Relaxed structures: W2Se3S

A uniaxial stress strained a sheet of W2Se3S along a shortest lattice vector. Positive strain is tensile. The atoms and the rest of the lattice relaxed, so that the only stress is the imposed one.

A sheet of W2Se3S, +1% uniaxial strain along a shortest lattice vector, relaxed in PBE (VASP):
12
Lattice="6.635 0 0 -3.3175 5.6794 0 0 0 16.431" pbc="T T F"
Se 3.318 1.896 6.495
Se -1.658 4.732 6.532
Se 1.658 4.732 6.532
S 0 1.897 6.707
W 0 0.017 8.217
W 3.318 0.017 8.214
W 1.659 2.817 8.215
W 4.976 2.817 8.215
S 3.318 1.897 9.724
Se 0 1.896 9.936
Se -1.659 4.732 9.899
Se 1.659 4.732 9.899

A sheet of W2Se3S, +2% uniaxial strain along a shortest lattice vector, relaxed in PBE (VASP):
12
Lattice="6.7007 0 0 -3.3504 5.6675 0 0 0 16.431" pbc="T T F"
Se 3.35 1.894 6.499
Se -1.675 4.724 6.537
Se 1.675 4.724 6.537
S 0 1.894 6.711
W 0 0.014 8.217
W 3.35 0.014 8.213
W 1.675 2.808 8.215
W 5.026 2.808 8.215
S 3.35 1.894 9.719
Se 0 1.894 9.931
Se -1.675 4.724 9.894
Se 1.675 4.724 9.894

A sheet of W2Se3S, +3% uniaxial strain along a shortest lattice vector, relaxed in PBE (VASP):
12
Lattice="6.7664 0 0 -3.3832 5.6551 0 0 0 16.431" pbc="T T F"
Se 3.383 1.892 6.504
Se -1.691 4.715 6.542
Se 1.691 4.715 6.542
S 0 1.892 6.716
W 0 0.011 8.218
W 3.383 0.011 8.213
W 1.692 2.799 8.215
W 5.075 2.799 8.215
S 3.383 1.892 9.714
Se 0 1.892 9.927
Se -1.692 4.715 9.889
Se 1.692 4.715 9.889

A sheet of W2Se3S, +3% uniaxial strain along a shortest lattice vector, other dimensions held, relaxed in PBE (VASP):
12
Lattice="6.7664 0 0 -3.3832 5.6909 0 0 0 16.431" pbc="T T F"
Se 3.383 1.903 6.507
Se -1.691 4.744 6.546
Se 1.691 4.744 6.546
S 0 1.903 6.719
W 0 0.014 8.218
W 3.383 0.014 8.213
W 1.692 2.817 8.215
W 5.075 2.817 8.215
S 3.383 1.903 9.711
Se 0 1.903 9.924
Se -1.692 4.744 9.885
Se 1.692 4.744 9.885
